Relaxed structures: CaSe

Hydrostatic pressure was applied to CaSe. The atoms and the lattice relaxed at each pressure.

CaSe (Fm-3m), relaxed in PBEsol+D3 (SIESTA):
{"group": "Fm-3m", "cell": {"a": 5.842}, "sites": [["Ca", "4a", 0, 0, 0], ["Se", "4b", 0, 0, 0.5]]}

CaSe (Fm-3m), at 1 GPa, relaxed in PBEsol (Quantum ESPRESSO):
{"group": "Fm-3m", "cell": {"a": 5.832}, "sites": [["Ca", "4a", 0, 0, 0], ["Se", "4b", 0, 0, 0.5]]}

CaSe (Fm-3m), at 1 GPa, relaxed in MS2 (GPAW):
{"group": "Fm-3m", "cell": {"a": 5.901}, "sites": [["Ca", "4a", 0, 0, 0], ["Se", "4b", 0, 0, 0.5]]}

CaSe (Fm-3m), at 1 GPa, relaxed in PBEsol+D3 (SIESTA):
{"group": "Fm-3m", "cell": {"a": 5.808}, "sites": [["Ca", "4a", 0, 0, 0], ["Se", "4b", 0, 0, 0.5]]}

CaSe (Fm-3m), at 2 GPa, relaxed in MS2 (GPAW):
{"group": "Fm-3m", "cell": {"a": 5.867}, "sites": [["Ca", "4a", 0, 0, 0], ["Se", "4b", 0, 0, 0.5]]}

CaSe (Fm-3m), at 2 GPa, relaxed in PBEsol+D3 (SIESTA):
{"group": "Fm-3m", "cell": {"a": 5.777}, "sites": [["Ca", "4a", 0, 0, 0], ["Se", "4b", 0, 0, 0.5]]}

CaSe (Fm-3m), at 4 GPa, relaxed in LDA (VASP):
{"group": "Fm-3m", "cell": {"a": 5.685}, "sites": [["Ca", "4a", 0, 0, 0], ["Se", "4b", 0, 0, 0.5]]}

CaSe (Fm-3m), at 4 GPa, relaxed in MS2 (GPAW):
{"group": "Fm-3m", "cell": {"a": 5.806}, "sites": [["Ca", "4a", 0, 0, 0], ["Se", "4b", 0, 0, 0.5]]}

CaSe (Fm-3m), at 4 GPa, relaxed in PBEsol+D3 (SIESTA):
{"group": "Fm-3m", "cell": {"a": 5.723}, "sites": [["Ca", "4a", 0, 0, 0], ["Se", "4b", 0, 0, 0.5]]}
